Relaxed structures: V2Ru

In V2Ru, every Ru atom was replaced by Fe, Ni or Os. Each began in the structure of V2Ru, and the atoms and the lattice relaxed within its symmetry.

V2Ru (P-3m1), relaxed in LDA (VASP):
{"group": "P-3m1", "cell": {"a": 4.157, "c": 5.09}, "sites": [["Ru", "2d", "1/3", "2/3", 0.6665], ["V", "1a", 0, 0, 0], ["V", "1b", 0, 0, 0.5], ["V", "2d", "1/3", "2/3", 0.1598]]}

V2Ru (P-3m1), relaxed in HISS+SOC (our DFT code):
{"group": "P-3m1", "cell": {"a": 4.177, "c": 5.109}, "sites": [["Ru", "2d", "1/3", "2/3", 0.666], ["V", "1a", 0, 0, 0], ["V", "1b", 0, 0, 0.5], ["V", "2d", "1/3", "2/3", 0.1599]]}

V2Ru (P-3m1), relaxed in optB88-vdW (SIESTA):
{"group": "P-3m1", "cell": {"a": 4.239, "c": 5.192}, "sites": [["Ru", "2d", "1/3", "2/3", 0.6672], ["V", "1a", 0, 0, 0], ["V", "1b", 0, 0, 0.5], ["V", "2d", "1/3", "2/3", 0.1602]]}

V2Fe (P-3m1), relaxed in HISS+SOC (our DFT code):
{"group": "P-3m1", "cell": {"a": 4.049, "c": 4.943}, "sites": [["Fe", "2d", "1/3", "2/3", 0.6597], ["V", "1a", 0, 0, 0], ["V", "1b", 0, 0, 0.5], ["V", "2d", "1/3", "2/3", 0.1656]]}

V2Fe (P-3m1), relaxed in optB88-vdW (SIESTA):
{"group": "P-3m1", "cell": {"a": 4.102, "c": 4.997}, "sites": [["Fe", "2d", "1/3", "2/3", 0.6622], ["V", "1a", 0, 0, 0], ["V", "1b", 0, 0, 0.5], ["V", "2d", "1/3", "2/3", 0.1665]]}

V2Ni (P-3m1), unstable to distortion according to a learned potential, relaxed in PBEsol (our DFT code):
{"group": "P-3m1", "cell": {"a": 4.087, "c": 4.993}, "sites": [["Ni", "2d", "1/3", "2/3", 0.6393], ["V", "1a", 0, 0, 0], ["V", "1b", 0, 0, 0.5], ["V", "2d", "1/3", "2/3", 0.1498]]}

V2Ni (P-3m1), unstable to distortion according to a learned potential, relaxed in LDA (VASP):
{"group": "P-3m1", "cell": {"a": 4.05, "c": 4.949}, "sites": [["Ni", "2d", "1/3", "2/3", 0.6366], ["V", "1a", 0, 0, 0], ["V", "1b", 0, 0, 0.5], ["V", "2d", "1/3", "2/3", 0.1481]]}

V2Ni (P-3m1), unstable to distortion according to a learned potential, relaxed in HSE06 (our DFT code):
{"group": "P-3m1", "cell": {"a": 4.087, "c": 5.012}, "sites": [["Ni", "2d", "1/3", "2/3", 0.628], ["V", "1a", 0, 0, 0], ["V", "1b", 0, 0, 0.5], ["V", "2d", "1/3", "2/3", 0.1422]]}

V2Ni (P-3m1), unstable to distortion according to a learned potential, relaxed in HISS+SOC (our DFT code):
{"group": "P-3m1", "cell": {"a": 4.097, "c": 4.966}, "sites": [["Ni", "2d", "1/3", "2/3", 0.6305], ["V", "1a", 0, 0, 0], ["V", "1b", 0, 0, 0.5], ["V", "2d", "1/3", "2/3", 0.1393]]}

V2Ni (P-3m1), unstable to distortion according to a learned potential, relaxed in optB88-vdW (SIESTA):
{"group": "P-3m1", "cell": {"a": 4.137, "c": 5.06}, "sites": [["Ni", "2d", "1/3", "2/3", 0.6373], ["V", "1a", 0, 0, 0], ["V", "1b", 0, 0, 0.5], ["V", "2d", "1/3", "2/3", 0.1488]]}

V2Os (P-3m1), relaxed in PBEsol (our DFT code):
{"group": "P-3m1", "cell": {"a": 4.203, "c": 5.146}, "sites": [["Os", "2d", "1/3", "2/3", 0.668], ["V", "1a", 0, 0, 0], ["V", "1b", 0, 0, 0.5], ["V", "2d", "1/3", "2/3", 0.1604]]}

V2Os (P-3m1), relaxed in LDA (VASP):
{"group": "P-3m1", "cell": {"a": 4.182, "c": 5.12}, "sites": [["Os", "2d", "1/3", "2/3", 0.6683], ["V", "1a", 0, 0, 0], ["V", "1b", 0, 0, 0.5], ["V", "2d", "1/3", "2/3", 0.1598]]}

V2Os (P-3m1), relaxed in HSE06 (our DFT code):
{"group": "P-3m1", "cell": {"a": 4.209, "c": 5.148}, "sites": [["Os", "2d", "1/3", "2/3", 0.6674], ["V", "1a", 0, 0, 0], ["V", "1b", 0, 0, 0.5], ["V", "2d", "1/3", "2/3", 0.1594]]}

V2Os (P-3m1), relaxed in HISS+SOC (our DFT code):
{"group": "P-3m1", "cell": {"a": 4.2, "c": 5.134}, "sites": [["Os", "2d", "1/3", "2/3", 0.6673], ["V", "1a", 0, 0, 0], ["V", "1b", 0, 0, 0.5], ["V", "2d", "1/3", "2/3", 0.1598]]}

V2Os (P-3m1), relaxed in optB88-vdW (SIESTA):
{"group": "P-3m1", "cell": {"a": 4.257, "c": 5.212}, "sites": [["Os", "2d", "1/3", "2/3", 0.6692], ["V", "1a", 0, 0, 0], ["V", "1b", 0, 0, 0.5], ["V", "2d", "1/3", "2/3", 0.1605]]}

V2Fe (P-3m1), held on the lattice of V2Ru, relaxed in r2SCAN (our DFT code):
{"group": "P-3m1", "cell": {"a": 4.21, "c": 5.154}, "sites": [["Fe", "2d", "1/3", "2/3", 0.66], ["V", "1a", 0, 0, 0], ["V", "1b", 0, 0, 0.5], ["V", "2d", "1/3", "2/3", 0.1673]]}

V2Fe (P-3m1), held on the lattice of V2Ru, relaxed in PBEsol (our DFT code):
{"group": "P-3m1", "cell": {"a": 4.186, "c": 5.123}, "sites": [["Fe", "2d", "1/3", "2/3", 0.6615], ["V", "1a", 0, 0, 0], ["V", "1b", 0, 0, 0.5], ["V", "2d", "1/3", "2/3", 0.1668]]}

V2Fe (P-3m1), held on the lattice of V2Ru, relaxed in LDA (VASP):
{"group": "P-3m1", "cell": {"a": 4.157, "c": 5.09}, "sites": [["Fe", "2d", "1/3", "2/3", 0.6615], ["V", "1a", 0, 0, 0], ["V", "1b", 0, 0, 0.5], ["V", "2d", "1/3", "2/3", 0.1666]]}

V2Fe (P-3m1), held on the lattice of V2Ru, relaxed in HSE06 (our DFT code):
{"group": "P-3m1", "cell": {"a": 4.186, "c": 5.132}, "sites": [["Fe", "2d", "1/3", "2/3", 0.6591], ["V", "1a", 0, 0, 0], ["V", "1b", 0, 0, 0.5], ["V", "2d", "1/3", "2/3", 0.1659]]}

V2Fe (P-3m1), held on the lattice of V2Ru, relaxed in HISS+SOC (our DFT code):
{"group": "P-3m1", "cell": {"a": 4.176, "c": 5.111}, "sites": [["Fe", "2d", "1/3", "2/3", 0.6602], ["V", "1a", 0, 0, 0], ["V", "1b", 0, 0, 0.5], ["V", "2d", "1/3", "2/3", 0.1657]]}

V2Fe (P-3m1), held on the lattice of V2Ru, relaxed in optB88-vdW (SIESTA):
{"group": "P-3m1", "cell": {"a": 4.239, "c": 5.192}, "sites": [["Fe", "2d", "1/3", "2/3", 0.6617], ["V", "1a", 0, 0, 0], ["V", "1b", 0, 0, 0.5], ["V", "2d", "1/3", "2/3", 0.168]]}
